Relaxed structures: Ca2MgRh4As3

In Ca2MgRh4As3, one As atom in 12 (4-fold site) was replaced by Si, P or Bi. All runs used one cell of 40 atoms, in which the atoms and the lattice relaxed.

Ca2MgRh4As3 (P-4m2), relaxed in r2SCAN:
{"group": "P-4m2", "cell": {"a": 4.092, "c": 10.646}, "sites": [["As", "1b", 0.5, 0.5, 0], ["As", "2g", 0, 0.5, 0.6321], ["Ca", "2g", 0, 0.5, 0.2536], ["Mg", "1a", 0, 0, 0], ["Rh", "1c", 0.5, 0.5, 0.5], ["Rh", "1d", 0, 0, 0.5], ["Rh", "2g", 0, 0.5, 0.8549]]}

Ca2MgRh4As3 (P-4m2), relaxed in PBEsol:
{"group": "P-4m2", "cell": {"a": 4.064, "c": 10.614}, "sites": [["As", "1b", 0.5, 0.5, 0], ["As", "2g", 0, 0.5, 0.6321], ["Ca", "2g", 0, 0.5, 0.254], ["Mg", "1a", 0, 0, 0], ["Rh", "1c", 0.5, 0.5, 0.5], ["Rh", "1d", 0, 0, 0.5], ["Rh", "2g", 0, 0.5, 0.8551]]}

Ca2MgRh4As3 (P-4m2), relaxed in HSE06:
{"group": "P-4m2", "cell": {"a": 4.087, "c": 10.574}, "sites": [["As", "1b", 0.5, 0.5, 0], ["As", "2g", 0, 0.5, 0.6316], ["Ca", "2g", 0, 0.5, 0.2531], ["Mg", "1a", 0, 0, 0], ["Rh", "1c", 0.5, 0.5, 0.5], ["Rh", "1d", 0, 0, 0.5], ["Rh", "2g", 0, 0.5, 0.8546]]}

Si substituting for As (4-fold site) in Ca2MgRh4As3 (P-4m2), 1 in 12, relaxed in r2SCAN:
{"group": "I-4m2", "cell": {"a": 8.028, "c": 22.022}, "sites": [["As", "2b", 0, 0, 0.5], ["As", "4f", 0, 0.5, 0.0191], ["As", "8i", 0, 0.2498, 0.1865], ["As", "8i", 0, 0.2519, 0.6817], ["Ca", "8i", 0, 0.246, 0.3731], ["Ca", "8i", 0, 0.2478, 0.8643], ["Mg", "8g", 0.2482, 0.2482, 0], ["Rh", "2c", 0, 0.5, 0.25], ["Rh", "2d", 0, 0.5, 0.75], ["Rh", "4e", 0, 0, 0.2549], ["Rh", "8h", 0.249, 0.251, 0.75], ["Rh", "8i", 0, 0.2129, 0.075], ["Rh", "8i", 0, 0.3086, 0.5706], ["Si", "2a", 0, 0, 0]]}

Si substituting for As (4-fold site) in Ca2MgRh4As3 (P-4m2), 1 in 12, relaxed in PBEsol:
{"group": "I-4m2", "cell": {"a": 7.981, "c": 21.888}, "sites": [["As", "2b", 0, 0, 0.5], ["As", "4f", 0, 0.5, 0.0187], ["As", "8i", 0, 0.2497, 0.1862], ["As", "8i", 0, 0.252, 0.6818], ["Ca", "8i", 0, 0.2459, 0.3731], ["Ca", "8i", 0, 0.2474, 0.8643], ["Mg", "8g", 0.2485, 0.2485, 0], ["Rh", "2c", 0, 0.5, 0.25], ["Rh", "2d", 0, 0.5, 0.75], ["Rh", "4e", 0, 0, 0.2545], ["Rh", "8h", 0.249, 0.251, 0.75], ["Rh", "8i", 0, 0.2148, 0.0753], ["Rh", "8i", 0, 0.3079, 0.5712], ["Si", "2a", 0, 0, 0]]}

Si substituting for As (4-fold site) in Ca2MgRh4As3 (P-4m2), 1 in 12, relaxed in HSE06:
{"group": "I-4m2", "cell": {"a": 8.001, "c": 21.966}, "sites": [["As", "2b", 0, 0, 0.5], ["As", "4f", 0, 0.5, 0.0194], ["As", "8i", 0, 0.2494, 0.187], ["As", "8i", 0, 0.2523, 0.6819], ["Ca", "8i", 0, 0.2469, 0.3722], ["Ca", "8i", 0, 0.2484, 0.8635], ["Mg", "8g", 0.2475, 0.2475, 0], ["Rh", "2c", 0, 0.5, 0.25], ["Rh", "2d", 0, 0.5, 0.75], ["Rh", "4e", 0, 0, 0.2553], ["Rh", "8h", 0.2491, 0.2509, 0.75], ["Rh", "8i", 0, 0.2104, 0.0753], ["Rh", "8i", 0, 0.3094, 0.5699], ["Si", "2a", 0, 0, 0]]}

P substituting for As (4-fold site) in Ca2MgRh4As3 (P-4m2), 1 in 12, relaxed in r2SCAN:
{"group": "I-4m2", "cell": {"a": 8.001, "c": 22.115}, "sites": [["As", "2b", 0, 0, 0.5], ["As", "4f", 0, 0.5, 0.0194], ["As", "8i", 0, 0.2504, 0.6816], ["As", "8i", 0, 0.2505, 0.1863], ["Ca", "8i", 0, 0.2477, 0.3734], ["Ca", "8i", 0, 0.2515, 0.8622], ["Mg", "8g", 0.2454, 0.2454, 0], ["P", "2a", 0, 0, 0], ["Rh", "2c", 0, 0.5, 0.25], ["Rh", "2d", 0, 0.5, 0.75], ["Rh", "4e", 0, 0, 0.2547], ["Rh", "8h", 0.2491, 0.2509, 0.75], ["Rh", "8i", 0, 0.1977, 0.076], ["Rh", "8i", 0, 0.3087, 0.5704]]}

P substituting for As (4-fold site) in Ca2MgRh4As3 (P-4m2), 1 in 12, relaxed in HSE06:
{"group": "I-4m2", "cell": {"a": 7.974, "c": 22.065}, "sites": [["As", "2b", 0, 0, 0.5], ["As", "4f", 0, 0.5, 0.0196], ["As", "8i", 0, 0.2499, 0.1868], ["As", "8i", 0, 0.2509, 0.6817], ["Ca", "8i", 0, 0.2485, 0.3723], ["Ca", "8i", 0, 0.2516, 0.8614], ["Mg", "8g", 0.2444, 0.2444, 0], ["P", "2a", 0, 0, 0], ["Rh", "2c", 0, 0.5, 0.25], ["Rh", "2d", 0, 0.5, 0.75], ["Rh", "4e", 0, 0, 0.2553], ["Rh", "8h", 0.2492, 0.2508, 0.75], ["Rh", "8i", 0, 0.1961, 0.0762], ["Rh", "8i", 0, 0.3095, 0.5697]]}

Bi substituting for As (4-fold site) in Ca2MgRh4As3 (P-4m2), 1 in 12, relaxed in r2SCAN:
{"group": "I-4m2", "cell": {"a": 8.145, "c": 21.788}, "sites": [["As", "2b", 0, 0, 0.5], ["As", "4f", 0, 0.5, 0.5174], ["As", "8i", 0, 0.2497, 0.687], ["As", "8i", 0, 0.2544, 0.1821], ["Bi", "2a", 0, 0, 0], ["Ca", "8i", 0, 0.239, 0.3658], ["Ca", "8i", 0, 0.2506, 0.8701], ["Mg", "8g", 0.2405, 0.2405, 0.5], ["Rh", "2c", 0, 0.5, 0.25], ["Rh", "2d", 0, 0.5, 0.75], ["Rh", "4e", 0, 0, 0.2428], ["Rh", "8h", 0.2485, 0.2515, 0.25], ["Rh", "8i", 0, 0.2415, 0.5776], ["Rh", "8i", 0, 0.3126, 0.0711]]}

Bi substituting for As (4-fold site) in Ca2MgRh4As3 (P-4m2), 1 in 12, relaxed in PBEsol:
{"group": "I-4m2", "cell": {"a": 8.091, "c": 21.702}, "sites": [["As", "2b", 0, 0, 0.5], ["As", "4f", 0, 0.5, 0.5178], ["As", "8i", 0, 0.2494, 0.687], ["As", "8i", 0, 0.2545, 0.1819], ["Bi", "2a", 0, 0, 0], ["Ca", "8i", 0, 0.2394, 0.3655], ["Ca", "8i", 0, 0.2505, 0.87], ["Mg", "8g", 0.2412, 0.2412, 0.5], ["Rh", "2c", 0, 0.5, 0.25], ["Rh", "2d", 0, 0.5, 0.75], ["Rh", "4e", 0, 0, 0.2434], ["Rh", "8h", 0.2483, 0.2517, 0.25], ["Rh", "8i", 0, 0.2393, 0.5775], ["Rh", "8i", 0, 0.313, 0.0714]]}

Bi substituting for As (4-fold site) in Ca2MgRh4As3 (P-4m2), 1 in 12, relaxed in HSE06:
{"group": "I-4m2", "cell": {"a": 8.121, "c": 21.719}, "sites": [["As", "2b", 0, 0, 0.5], ["As", "4f", 0, 0.5, 0.5173], ["As", "8i", 0, 0.2493, 0.6873], ["As", "8i", 0, 0.2549, 0.1823], ["Bi", "2a", 0, 0, 0], ["Ca", "8i", 0, 0.2383, 0.3657], ["Ca", "8i", 0, 0.2509, 0.8699], ["Mg", "8g", 0.2395, 0.2395, 0.5], ["Rh", "2c", 0, 0.5, 0.25], ["Rh", "2d", 0, 0.5, 0.75], ["Rh", "4e", 0, 0, 0.2424], ["Rh", "8h", 0.2487, 0.2513, 0.25], ["Rh", "8i", 0, 0.2421, 0.5781], ["Rh", "8i", 0, 0.3128, 0.0708]]}
